Crystal record: Mn4GaC (I422)

This crystal was modelled from Mn2B (I4/mcm) by replacing 50% of the B by C in an ordered pattern, then replacing B by Ga.

Method
We optimised the atoms and lattice with plane-wave r2SCAN in our DFT code, keeping the symmetry. For comparison we relaxed it with the hybrid HSE06 (our DFT code), PBEsol (our DFT code) and the machine-learned potential SevenNet-l3i5.

Computing times, on virtual CPUs of a shared AMD EPYC server
Method | k-points | One run
r2SCAN (our DFT code) | 12×12×12 | 95 s on 1 CPU
r2SCAN (VASP) | 12×12×12 | not given
PBEsol (our DFT code) | 12×12×12 | 45 s on 1 CPU
r2SCAN (our DFT code, second run) | 12×12×12 | 46 s on 1 CPU
MS-B86bl (VASP) | 12×12×12 | not given
HISS (our DFT code) | 10×10×10 | 63 s on 8 CPUs
HSE06 (our DFT code) | 10×10×10 | 93 s on 8 CPUs
SevenNet-l3i5 | n/a | under 1 s on 1 CPU
One run is the wall time to compute the 6-atom cell from scratch, at fixed geometry with those k-points, plus any analysis of its bands, orbitals and charges, which differs between methods.

A machine-learned potential finds that this structure, once disturbed, distorts and gains at least 258 meV per atom. The properties listed below are for a state without spin. A further run found that under PBEsol a magnetic state lies lower, so the missing moment comes from the set-up and isn't that functional's prediction. Bulk Mn4GaC was computed without spin, since parallel spins gain little or nothing in it. At its relaxed geometry under PBEsol, an antiparallel start keeps its moments and ends about 25 meV per magnetic atom lower, so the moment, gap and stability given are not the ground state's. The formation energy's elemental references include diamond-cubic C and antiferromagnetic fcc Mn. HSE06 tends to make a metal's bands too wide and its moments too large, so a GGA is often nearer to measurement. The density of states is a broadened average over interpolated bands, and can be 20% or more from the value at the Fermi level itself.

Structure
The crystal is tetragonal (I422). Its primitive cell in extended XYZ format, in Å:
6
Lattice="-2.6745 2.6745 2.1159 2.6745 -2.6745 2.1159 2.6745 2.6745 -2.1159" pbc="T T T"
C 0 0 1.058
Ga 0 0 3.174
Mn 0.776 3.45 0
Mn 1.899 -0.776 2.116
Mn 1.899 0.776 0
Mn 0.776 1.899 2.116

Stability
At 0 K, r2SCAN finds it unstable, with imaginary vibration at the zone centre (down to 101i cm⁻¹). In r2SCAN it is unstable against its elements, as long as it has no moment.

Properties
Property | r2SCAN | HSE06 | PBEsol | SevenNet-l3i5
Formation energy (eV/atom) | 0.730 | n/a | 0.368 | 0.234
Volume per atom (Å³) | 10.09 | 9.93 | 9.99 | 10.96
Density of states at E_F (states/eV per atom) | 0.98 | 0.47 | 1.01 | n/a
Highest phonon at Γ (cm⁻¹) | 530 | 567 | 535 | 388

It has no band gap in r2SCAN, and the states at the Fermi level are mainly Mn d. It has none in HISS or HSE06 either.